Relaxed structures: HfZr2CN2

One point defect at a time was put into HfZr2CN2: C vacancy; N-on-C antisite. The perfect cell has 24 atoms. Its lattice was held, and the atoms relaxed.

A neutral C vacancy in HfZr2CN2 (P-3m1), 24-atom cell, relaxed in PBEsol (Quantum ESPRESSO):
{"group": "P-3m1", "cell": {"a": 6.479, "c": 7.918}, "sites": [["C", "3e", 0, 0.5, 0], ["Hf", "1b", 0, 0, 0.5], ["Hf", "3f", 0, 0.5, 0.5], ["N", "2d", "1/3", "2/3", 0.339], ["N", "6i", 0.1665, 0.333, 0.6556], ["Zr", "2d", "1/3", "2/3", 0.8368], ["Zr", "6i", 0.1708, 0.3416, 0.1703]]}

A neutral N-on-C antisite in HfZr2CN2 (P-3m1), 24-atom cell, relaxed in PBEsol (Quantum ESPRESSO):
{"group": "P-3m1", "cell": {"a": 6.479, "c": 7.918}, "sites": [["C", "3e", 0, 0.5, 0], ["Hf", "1b", 0, 0, 0.5], ["Hf", "3f", 0, 0.5, 0.5], ["N", "1a", 0, 0, 0], ["N", "2d", "1/3", "2/3", 0.3419], ["N", "6i", 0.166, 0.3321, 0.6563], ["Zr", "2d", "1/3", "2/3", 0.8341], ["Zr", "6i", 0.1674, 0.3349, 0.1645]]}
